Computed properties of Ga3Al3N2Sb4 (P3m1)

This crystal was derived from Ga3Al3As2Sb4 (P3m1; itself made from GaSb by substitution) by replacing As by N.

r2SCAN: meta-GGA DFT (our DFT code), gave the structure
PBEsol: plane-wave DFT (our DFT code), relaxed for itself
PET-MAD-S 1.6: machine-learned potential, relaxed for itself
TASK: meta-GGA DFT (VASP), at the r2SCAN geometry

Computing times, on virtual CPUs of a shared AMD EPYC server
Method | k-points | One run
r2SCAN (our DFT code) | 9×9×2 | 79 s on 1 CPU
PBEsol (our DFT code) | 9×9×2 | 43 s on 1 CPU
LAK (VASP) | 9×9×2 | not given
TASK (VASP) | 9×9×2 | not given
HSE06 (VASP) | 5×5×1 | not given
PET-MAD-S 1.6 | n/a | under 1 s on 1 CPU
One run is the wall time to compute the 12-atom cell from scratch, at fixed geometry with those k-points, plus any analysis of its bands, orbitals and charges, which differs between methods.

A machine-learned potential finds that this structure, once disturbed, distorts and gains at least 202 meV per atom. TASK is a meta-GGA for band gaps, whose exchange depends strongly on the kinetic energy density, with LDA correlation. The density of states is a broadened average over interpolated bands, and can be 20% or more from the value at the Fermi level itself.

Property | r2SCAN | PBEsol | PET-MAD-S 1.6 | TASK
Formation energy (eV/atom) | 0.090 | 0.152 | 0.078 | n/a
Volume per atom (Å³) | 22.93 | 22.58 | 22.95 | n/a
Density of states within 0.4 eV of E_F (states/eV per atom) | 0.19 | 0.25 | n/a | 0.15
Highest phonon at Γ (cm⁻¹) | 700 | 681 | 714 | n/a

It has no band gap in r2SCAN.

At 0 K, r2SCAN finds a vibration that is very soft or unstable. In r2SCAN it is unstable against its elements.

The crystal is trigonal (P3m1). Its primitive cell in POSCAR format:
Ga3Al3N2Sb4
1.0
3.9895 0 0
-1.9947 3.455 0
0 0 19.9646
Al Ga N Sb
3 3 2 4
Direct
0 0 0.1559
0.6667 0.3333 0.3454
0 0 0.8523
0.6667 0.3333 0.9659
0 0 0.5378
0.6667 0.3333 0.6569
0 0 0.6339
0 0 0.9449
0 0 0.2888
0.6667 0.3333 0.0998
0.6667 0.3333 0.4777
0.6667 0.3333 0.7904